Relaxed structures: Sn3S5Se

In a sheet of Sn3S5Se, a fraction x of the Sn atoms was replaced by Ge. Every composition used one cell of 9 atoms with 3 of these sites, and the atoms and the in-plane lattice relaxed.

A sheet of Sn2GeS5Se, relaxed in PBE (Quantum ESPRESSO):
9
Lattice="6.3105 0.0079 0 -3.1484 5.469 0 0 0 16.0451" pbc="T T F"
Se 0.055 3.736 6.498
S 6.205 0.01 6.663
S 3.212 1.738 6.663
Ge 4.222 0.031 8.096
Sn 1.062 1.808 8.107
Sn 4.193 3.652 8.107
S 2.045 3.746 9.544
S -0.931 5.464 9.544
S 5.207 1.737 9.55

A sheet of SnGe2S5Se, relaxed in PBE (Quantum ESPRESSO):
9
Lattice="6.1728 0.0085 0 -3.0791 5.3331 0 0 0 15.9819" pbc="T T F"
Se -0.046 3.646 6.495
S 3.191 1.786 6.656
S 3.041 5.254 6.656
Ge 4.132 0.03 8.065
Sn 1.041 1.764 8.08
Ge 4.091 3.562 8.065
S 5.039 1.788 9.488
S 2.114 3.655 9.488
S -0.961 5.231 9.483

A sheet of Ge3S5Se, relaxed in PBE (Quantum ESPRESSO):
9
Lattice="6.0195 0 0 -3.0098 5.213 0 0 0 15.9186" pbc="T T F"
Se 0 3.475 6.491
S 0 0 6.648
S 3.01 1.738 6.648
Ge 4.027 0.025 8.037
Ge 1.018 1.713 8.037
Ge 3.984 3.475 8.037
S -1 1.743 9.427
S 2.001 3.475 9.427
S -1 5.208 9.427
